Trigonal Pt3Zn2Sn from first principles

This crystal was modelled from Co3Zn2Ge (P-3m1) by replacing Ge by Sn, then replacing Co by Pt.

Method
The geometry is from PBEsol (VASP, 450 eV cutoff) under symmetry constraints. Single-point runs followed with the hybrid HSE06 (VASP). Values from the machine-learned potential PET-OMat-S follow a separate relaxation.

Computing times, on virtual CPUs of a shared AMD EPYC server
Method | k-points | One run
PBEsol (VASP) | 10×10×7 | 72 s on 2 CPUs
r2SCAN (VASP) | 10×10×7 | 2.9 min on 4 CPUs
rMS-RPBEl (VASP) | 10×10×7 | 3 min on 4 CPUs
HSE06 (VASP) | 8×8×6 | 28 min on 16 CPUs
PET-OMat-S | n/a | under 1 s on 1 CPU
One run is the wall time to compute the 6-atom cell from scratch, at fixed geometry with those k-points, plus any analysis of its bands, orbitals and charges, which differs between methods. HSE06 (VASP) takes its exact exchange from every second k-point along each axis.

A machine-learned potential finds that this structure, once disturbed, distorts and gains at least 25 meV per atom. HSE06 tends to make a metal's bands too wide and its moments too large, so a GGA is often nearer to measurement. The density of states is a broadened average over interpolated bands, and can be 20% or more from the value at the Fermi level itself.

Structure
The crystal is trigonal (P-3m1). Its primitive cell in POSCAR format:
Pt3Zn2Sn
1.0
4.38 0 0
-2.19 3.7932 0
0 0 5.5609
Pt Zn Sn
3 2 1
Direct
0 0 0
0.3333 0.6667 0.306
0.6667 0.3333 0.694
0.3333 0.6667 0.8394
0.6667 0.3333 0.1606
0 0 0.5

Stability
At 0 K, PET-OMat-S finds almost no stiffness against one strain.

Properties
Property | Method and value
Formation energy (eV/atom) | PBEsol gives −0.411, PET-OMat-S gives −0.417
Volume per atom (Å³) | PBEsol gives 15.40, PET-OMat-S gives 16.19
Density of states at E_F (states/eV per atom) | PBEsol gives 0.44, HSE06 gives 0.31

It has no band gap in PBEsol. It has none in HSE06 either.